Crystal record: LaFeAl2O6 (Fm-3m)

LaFeAl2O6 was modelled from LaYAl2O6 (Fm-3m; itself made from LaAlO3 by substitution) by replacing Y by Bi, then replacing Bi by Fe.

Method
The geometry is from PBEsol (VASP, 520 eV cutoff) under symmetry constraints. Single-point runs followed with r2SCAN (VASP) and PBE (Quantum ESPRESSO). Values from the machine-learned potential PET-OMat-S follow a separate relaxation.

Computing times, on virtual CPUs of a shared server
Method | k-points | One run
PBEsol (VASP) | 7×7×7 | 3.7 min on 1 CPU
r2SCAN (VASP) | 7×7×7 | 7.4 min on 1 CPU
PET-OMat-S | n/a | under 1 s on 1 CPU
One run is the wall time to compute the 10-atom cell from scratch, at fixed geometry with those k-points, plus any analysis of its bands, orbitals and charges, which differs between methods.

A machine-learned potential finds that this structure, once disturbed, distorts and gains at least 203 meV per atom. The density of states is a broadened average over interpolated bands, and can be 20% or more from the value at the Fermi level itself. The orbitals' densities at the program's own Fermi level add up to more than the PBEsol density of states. Two such values in three are over 10% too low, and some by half. PBEsol often misses the gap of magnetic compounds like this one. Bulk LaFeAl2O6 was computed with parallel spins. At its relaxed geometry under PBEsol, the lower of two antiparallel starts ends about 110 meV per magnetic atom lower, so the moment, gap and stability given are not the ground state's.

Structure
The crystal is cubic, Fm-3m (No. 225), with a = 7.404 Å. Its sites are O 24d (0, 1/4, 1/4); Al 8c (1/4, 1/4, 1/4); Fe 4b (0, 0, 1/2); La 4a (0, 0, 0).

Properties
Property | Method and value
Formation energy (eV/atom) | PBEsol gives −2.478
Spin moment per atom (μB) | PBEsol gives 0.50, r2SCAN gives 0.50, PBE gives 0.50
Volume per atom (Å³) | PBEsol gives 10.15, PET-OMat-S gives 10.54
Bulk modulus (GPa) | PET-OMat-S gives 173
Density of states at E_F (states/eV per atom) | PBEsol gives 0.29, r2SCAN gives 0.14, PBE gives 0.22

It has no band gap in PBEsol, and the states at the Fermi level are mainly Fe d and O p.

Stability
At 0 K, PET-OMat-S finds it unstable, with imaginary vibration at the zone centre (down to 266i cm⁻¹).